W3AlN4 (Fmm2)

This crystal was derived from W3MoN4 (Imm2; itself made from WN by substitution) by rearranging the Mo and W atoms into a pattern of space group Fmm2, then replacing Mo by Al.

Method
r2SCAN: meta-GGA DFT (VASP), gave the structure
PBEsol: plane-wave DFT (VASP), relaxed for itself
SevenNet-l3i5: machine-learned potential, relaxed for itself

Computing times, on virtual CPUs of a shared AMD EPYC server
Method | k-points | One run
r2SCAN (VASP) | 6×6×6 | not given
r2SCAN (GPAW) | 6×6×6 | 41 min on 8 CPUs
PBEsol (VASP) | 6×6×6 | not given
SevenNet-l3i5 | n/a | 1.4 s on 1 CPU
One run is the wall time to compute the 16-atom cell from scratch, at fixed geometry with those k-points, plus any analysis of its bands, orbitals and charges, which differs between methods.

The density of states is a broadened average over interpolated bands, and can be 20% or more from the value at the Fermi level itself.

Structure
Orthorhombic, Fmm2 (No. 42), with a = 5.717 Å, b = 11.204 Å, c = 9.884 Å
N 8c (0, 0.2495, 0.215), 8b (1/4, 1/4, 0.460), 8d (0.258, 0, 0.460), 4a (0, 0, 0.716), 4a (0, 0, 0.211)
Al 8c (0, 0.3809, 0.380)
W 16e (0.248, 0.1251, 0.128), 8c (0, 0.1266, 0.377)

Properties
Method | Formation energy (eV/atom) | Volume per atom (Å³) | Density of states within 0.4 eV of E_F (states/eV per atom)
r2SCAN | −0.409 | 9.89 | 0.31
PBEsol | −0.493 | 9.78 | 0.33
SevenNet-l3i5 | −0.222 | 10.14 | n/a

It has no band gap in r2SCAN, and the states at the Fermi level are mainly W d.

Stability
At 0 K, SevenNet-l3i5 finds it unstable, with imaginary vibration at the zone centre (down to 164i cm⁻¹).